Relaxed structures: Ni3Cu2

In Ni3Cu2, every Ni atom was replaced by Fe, Co, Pd or Au. Each began in the structure of Ni3Cu2, and the atoms and the lattice relaxed within its symmetry.

Ni3Cu2 (R-3m), spin-polarized, relaxed in PBEsol:
{"group": "R-3m", "cell": {"a": 2.471, "c": 30.39}, "sites": [["Cu", "6c", 0, 0, 0.2009], ["Ni", "3a", 0, 0, 0], ["Ni", "6c", 0, 0, 0.3986]]}

Ni3Cu2 (R-3m), spin-polarized, relaxed in r2SCAN:
{"group": "R-3m", "cell": {"a": 2.483, "c": 30.494}, "sites": [["Cu", "6c", 0, 0, 0.2009], ["Ni", "3a", 0, 0, 0], ["Ni", "6c", 0, 0, 0.3984]]}

Fe3Cu2 (R-3m), spin-polarized, not the ground state, relaxed in r2SCAN (doubtful):
{"group": "R-3m", "cell": {"a": 2.539, "c": 31.855}, "sites": [["Cu", "6c", 0, 0, 0.1993], ["Fe", "3a", 0, 0, 0], ["Fe", "6c", 0, 0, 0.4009]]}

Co3Cu2 (R-3m), spin-polarized, relaxed in r2SCAN:
{"group": "R-3m", "cell": {"a": 2.486, "c": 30.914}, "sites": [["Co", "3a", 0, 0, 0], ["Co", "6c", 0, 0, 0.3981], ["Cu", "6c", 0, 0, 0.2006]]}

Pd3Cu2 (R-3m), relaxed in PBEsol:
{"group": "R-3m", "cell": {"a": 2.687, "c": 32.162}, "sites": [["Cu", "6c", 0, 0, 0.1968], ["Pd", "3a", 0, 0, 0], ["Pd", "6c", 0, 0, 0.405]]}

Au3Cu2 (R-3m), relaxed in r2SCAN:
{"group": "R-3m", "cell": {"a": 2.806, "c": 34.013}, "sites": [["Au", "3a", 0, 0, 0], ["Au", "6c", 0, 0, 0.4091], ["Cu", "6c", 0, 0, 0.1942]]}

Pd3Cu2 (R-3m), held on the lattice of Ni3Cu2, relaxed in PBEsol:
{"group": "R-3m", "cell": {"a": 2.471, "c": 30.389}, "sites": [["Cu", "6c", 0, 0, 0.1963], ["Pd", "3a", 0, 0, 0], ["Pd", "6c", 0, 0, 0.4053]]}

Pd3Cu2 (R-3m), held on the lattice of Ni3Cu2, relaxed in r2SCAN:
{"group": "R-3m", "cell": {"a": 2.483, "c": 30.495}, "sites": [["Cu", "6c", 0, 0, 0.1962], ["Pd", "3a", 0, 0, 0], ["Pd", "6c", 0, 0, 0.4055]]}
